Relaxed structures: Hf3ZrC4

One point defect at a time was put into Hf3ZrC4: C vacancy (next to 4 Hf and 2 Zr); Zr vacancy; Hf vacancy. The perfect cell has 32 atoms. Its lattice was held, and the atoms relaxed.

Hf3ZrC4 (Pm-3m), relaxed in r2SCAN:
{"group": "Pm-3m", "cell": {"a": 4.658}, "sites": [["C", "1b", 0.5, 0.5, 0.5], ["C", "3d", 0, 0, 0.5], ["Hf", "3c", 0, 0.5, 0.5], ["Zr", "1a", 0, 0, 0]]}

Hf3ZrC4 (Pm-3m), relaxed in r2SCAN+SOC:
{"group": "Pm-3m", "cell": {"a": 4.655}, "sites": [["C", "1b", 0.5, 0.5, 0.5], ["C", "3d", 0, 0, 0.5], ["Hf", "3c", 0, 0.5, 0.5], ["Zr", "1a", 0, 0, 0]]}

A neutral C vacancy (next to 4 Hf and 2 Zr) in Hf3ZrC4 (Pm-3m), 32-atom cell, relaxed in r2SCAN:
{"group": "I4/mmm", "cell": {"a": 9.317, "c": 9.317}, "sites": [["C", "2b", 0, 0, 0.5], ["C", "4c", 0, 0.5, 0], ["C", "8h", 0.2491, 0.2491, 0], ["C", "16n", 0, 0.249, 0.2487], ["Hf", "8f", 0.25, 0.25, 0.25], ["Hf", "8i", 0, 0.2594, 0], ["Hf", "8j", 0, 0.2496, 0.5], ["Zr", "4d", 0, 0.5, 0.25], ["Zr", "4e", 0, 0, 0.257]]}

A neutral C vacancy (next to 4 Hf and 2 Zr) in Hf3ZrC4 (Pm-3m), 32-atom cell, relaxed in PBEsol:
{"group": "I4/mmm", "cell": {"a": 9.245, "c": 9.245}, "sites": [["C", "2b", 0, 0, 0.5], ["C", "4c", 0, 0.5, 0], ["C", "8h", 0.2491, 0.2491, 0], ["C", "16n", 0, 0.249, 0.2488], ["Hf", "8f", 0.25, 0.25, 0.25], ["Hf", "8i", 0, 0.2587, 0], ["Hf", "8j", 0, 0.2497, 0.5], ["Zr", "4d", 0, 0.5, 0.25], ["Zr", "4e", 0, 0, 0.2567]]}

A neutral C vacancy (next to 4 Hf and 2 Zr) in Hf3ZrC4 (Pm-3m), 32-atom cell, relaxed in r2SCAN+SOC:
{"group": "I4/mmm", "cell": {"a": 9.311, "c": 9.311}, "sites": [["C", "2b", 0, 0, 0.5], ["C", "4c", 0, 0.5, 0], ["C", "8h", 0.2491, 0.2491, 0], ["C", "16n", 0, 0.249, 0.2487], ["Hf", "8f", 0.25, 0.25, 0.25], ["Hf", "8i", 0, 0.2594, 0], ["Hf", "8j", 0, 0.2496, 0.5], ["Zr", "4d", 0, 0.5, 0.25], ["Zr", "4e", 0, 0, 0.2569]]}

A neutral Zr vacancy in Hf3ZrC4 (Pm-3m), 32-atom cell, relaxed in r2SCAN (doubtful: the cell's symmetry or starting geometry may have kept it from a lower structure):
{"group": "Im-3m", "cell": {"a": 9.317}, "sites": [["C", "8c", 0.25, 0.25, 0.25], ["C", "12d", 0, 0.25, 0.5], ["C", "12e", 0, 0, 0.2595], ["Hf", "24h", 0, 0.2478, 0.2478], ["Zr", "6b", 0, 0, 0.5]]}

A neutral Zr vacancy in Hf3ZrC4 (Pm-3m), 32-atom cell, relaxed in PBEsol (doubtful: the cell's symmetry or starting geometry may have kept it from a lower structure):
{"group": "Im-3m", "cell": {"a": 9.245}, "sites": [["C", "8c", 0.25, 0.25, 0.25], ["C", "12d", 0, 0.25, 0.5], ["C", "12e", 0, 0, 0.2583], ["Hf", "24h", 0, 0.2481, 0.2481], ["Zr", "6b", 0, 0, 0.5]]}

A neutral Zr vacancy in Hf3ZrC4 (Pm-3m), 32-atom cell, relaxed in r2SCAN+SOC (doubtful: the cell's symmetry or starting geometry may have kept it from a lower structure):
{"group": "Im-3m", "cell": {"a": 9.311}, "sites": [["C", "8c", 0.25, 0.25, 0.25], ["C", "12d", 0, 0.25, 0.5], ["C", "12e", 0, 0, 0.2594], ["Hf", "24h", 0, 0.2478, 0.2478], ["Zr", "6b", 0, 0, 0.5]]}

A neutral Hf vacancy in Hf3ZrC4 (Pm-3m), 32-atom cell, relaxed in r2SCAN (doubtful: the cell's symmetry or starting geometry may have kept it from a lower structure):
{"group": "I4/mmm", "cell": {"a": 9.317, "c": 9.317}, "sites": [["C", "4d", 0, 0.5, 0.25], ["C", "4e", 0, 0, 0.2385], ["C", "8f", 0.25, 0.25, 0.25], ["C", "8i", 0, 0.2498, 0], ["C", "8j", 0, 0.2625, 0.5], ["Hf", "2a", 0, 0, 0], ["Hf", "4c", 0, 0.5, 0], ["Hf", "16n", 0, 0.2479, 0.252], ["Zr", "8h", 0.2477, 0.2477, 0.5]]}

A neutral Hf vacancy in Hf3ZrC4 (Pm-3m), 32-atom cell, relaxed in PBEsol (doubtful: the cell's symmetry or starting geometry may have kept it from a lower structure):
{"group": "I4/mmm", "cell": {"a": 9.245, "c": 9.245}, "sites": [["C", "4d", 0, 0.5, 0.25], ["C", "4e", 0, 0, 0.2399], ["C", "8f", 0.25, 0.25, 0.25], ["C", "8i", 0, 0.2499, 0], ["C", "8j", 0, 0.261, 0.5], ["Hf", "2a", 0, 0, 0], ["Hf", "4c", 0, 0.5, 0], ["Hf", "16n", 0, 0.2482, 0.2518], ["Zr", "8h", 0.248, 0.248, 0.5]]}

A neutral Hf vacancy in Hf3ZrC4 (Pm-3m), 32-atom cell, relaxed in r2SCAN+SOC (doubtful: the cell's symmetry or starting geometry may have kept it from a lower structure):
{"group": "I4/mmm", "cell": {"a": 9.311, "c": 9.311}, "sites": [["C", "4d", 0, 0.5, 0.25], ["C", "4e", 0, 0, 0.2384], ["C", "8f", 0.25, 0.25, 0.25], ["C", "8i", 0, 0.2498, 0], ["C", "8j", 0, 0.2626, 0.5], ["Hf", "2a", 0, 0, 0], ["Hf", "4c", 0, 0.5, 0], ["Hf", "16n", 0, 0.2479, 0.252], ["Zr", "8h", 0.2477, 0.2477, 0.5]]}
